Relaxed structures: SiC

A uniaxial stress strained SiC along [11-20]. Positive strain is tensile. The atoms and the rest of the lattice relaxed, so that the only stress is the imposed one.

SiC (P63mc), -1.5% uniaxial strain along [11-20], relaxed in PBE:
{"group": "Cmc2_1", "cell": {"a": 3.049, "b": 5.378, "c": 20.267}, "sites": [["C", "4a", 0, 0.0001, 0.9062], ["C", "4a", 0, 0.3305, 0.5312], ["C", "4a", 0, 0.3307, 0.7813], ["C", "4a", 0, 0.3389, 0.156], ["Si", "4a", 0, 0.0012, 0.9998], ["Si", "4a", 0, 0.3294, 0.6247], ["Si", "4a", 0, 0.3318, 0.8749], ["Si", "4a", 0, 0.3376, 0.2498]]}

SiC (P63mc), -0.75% uniaxial strain along [11-20], relaxed in PBE:
{"group": "Cmc2_1", "cell": {"a": 3.072, "b": 5.37, "c": 20.255}, "sites": [["C", "4a", 0, 0, 0.9062], ["C", "4a", 0, 0.3319, 0.5311], ["C", "4a", 0, 0.332, 0.7813], ["C", "4a", 0, 0.3361, 0.1559], ["Si", "4a", 0, 0.0006, 0.9999], ["Si", "4a", 0, 0.3314, 0.6248], ["Si", "4a", 0, 0.3326, 0.875], ["Si", "4a", 0, 0.3355, 0.2499]]}

SiC (P63mc), +0.75% uniaxial strain along [11-20], relaxed in PBE:
{"group": "Cmc2_1", "cell": {"a": 3.119, "b": 5.353, "c": 20.232}, "sites": [["C", "4a", 0, 0, 0.9061], ["C", "4a", 0, 0.3305, 0.6558], ["C", "4a", 0, 0.3347, 0.2812], ["C", "4a", 0, 0.3347, 0.031], ["Si", "4a", 0, 0.0006, 0], ["Si", "4a", 0, 0.3312, 0.7499], ["Si", "4a", 0, 0.3341, 0.375], ["Si", "4a", 0, 0.3353, 0.1249]]}

SiC (P63mc), +1.5% uniaxial strain along [11-20], relaxed in PBE:
{"group": "Cmc2_1", "cell": {"a": 3.142, "b": 5.344, "c": 20.22}, "sites": [["C", "4a", 0, 0.0001, 0.9061], ["C", "4a", 0, 0.3277, 0.6558], ["C", "4a", 0, 0.3361, 0.2812], ["C", "4a", 0, 0.3361, 0.031], ["Si", "4a", 0, 0.0013, 0], ["Si", "4a", 0, 0.3291, 0.75], ["Si", "4a", 0, 0.3348, 0.3751], ["Si", "4a", 0, 0.3374, 0.1249]]}

SiC (P63mc), +1.5% uniaxial strain along [11-20], other dimensions held, relaxed in PBE:
{"group": "Cmc2_1", "cell": {"a": 3.142, "b": 5.362, "c": 20.244}, "sites": [["C", "4a", 0, 0, 0.9061], ["C", "4a", 0, 0.3288, 0.6558], ["C", "4a", 0, 0.3356, 0.2812], ["C", "4a", 0, 0.3356, 0.031], ["Si", "4a", 0, 0.001, 0], ["Si", "4a", 0, 0.3299, 0.75], ["Si", "4a", 0, 0.3345, 0.3751], ["Si", "4a", 0, 0.3366, 0.1249]]}
